Relaxed structures: ZrNb3C4

One point defect at a time was put into ZrNb3C4: Nb vacancy (site 1 of 2); Nb vacancy (site 2 of 2). The perfect cell has 32 atoms. Its lattice was held, and the atoms relaxed.

A neutral Nb vacancy (site 1 of 2) in ZrNb3C4 (R-3m), 32-atom cell, relaxed in PBEsol:
{"group": "R3m", "cell": {"a": 6.363, "c": 31.201}, "sites": [["C", "3a", 0, 0, 0.1263], ["C", "3a", 0, 0, 0.3775], ["C", "3a", 0, 0, 0.6218], ["C", "3a", 0, 0, 0.8746], ["C", "9b", 0.0012, 0.5006, 0.3779], ["C", "9b", 0.0118, 0.5059, 0.6226], ["C", "9b", 0.1671, 0.3343, 0.4593], ["C", "9b", 0.1699, 0.3399, 0.2065], ["Nb", "3a", 0, 0, 0.4982], ["Nb", "3a", 0, 0, 0.7524], ["Nb", "9b", 0.1667, 0.3334, 0.0849], ["Nb", "9b", 0.1685, 0.3369, 0.5823], ["Nb", "9b", 0.1694, 0.3389, 0.835], ["Zr", "3a", 0, 0, 0.0012], ["Zr", "9b", 0.0026, 0.5013, 0.9982]]}

A neutral Nb vacancy (site 2 of 2) in ZrNb3C4 (R-3m), 32-atom cell, relaxed in PBEsol:
{"group": "R-3m", "cell": {"a": 6.363, "c": 31.201}, "sites": [["C", "6c", 0, 0, 0.1216], ["C", "6c", 0, 0, 0.3738], ["C", "18h", 0, 0.5, 0.8779], ["C", "18h", 0.0057, 0.5029, 0.3747], ["Nb", "6c", 0, 0, 0.2498], ["Nb", "9e", 0, 0.5, 0], ["Nb", "18h", 0.0049, 0.5025, 0.7465], ["Zr", "3b", 0, 0, 0.5], ["Zr", "9d", 0, 0.5, 0.5]]}
